Relaxed structures: HfSnS3Se

Sheets with different numbers of (100) layers were taken from layered HfSnS3Se, stacked as in the bulk. Indices refer to the conventional cell of the ordered crystal (Cm). Each sheet stands free in vacuum, and its atoms and in-plane lattice relaxed.

A sheet of HfSnS3Se (Cm), 1 layer, relaxed in PBE+D3(BJ) (GPAW):
6
Lattice="6.4451 0 0 0 3.6678 0 0 0 16.0955" pbc="T T F"
Se 2.118 0 6.497
S 5.472 1.834 6.711
Sn 3.249 1.834 8.059
Hf 6.414 0 8.237
S 4.239 0 9.585
S 1.066 1.834 9.604

A sheet of HfSnS3Se (Cm), 2 layers, relaxed in PBE+D3(BJ) (GPAW):
12
Lattice="6.4419 0 0 0 3.6669 0 0 0 21.9567" pbc="T T F"
Se 2.107 0 6.472
S 5.465 1.833 6.693
Sn 3.239 1.833 8.032
Hf 6.408 0 8.22
S 4.229 0 9.562
S 1.067 1.833 9.58
Se 5.17 1.833 12.385
S 2.072 0 12.593
Sn 6.294 0 13.953
Hf 3.014 1.833 14.108
S 4.111 0 15.483
S 0.847 1.833 15.471
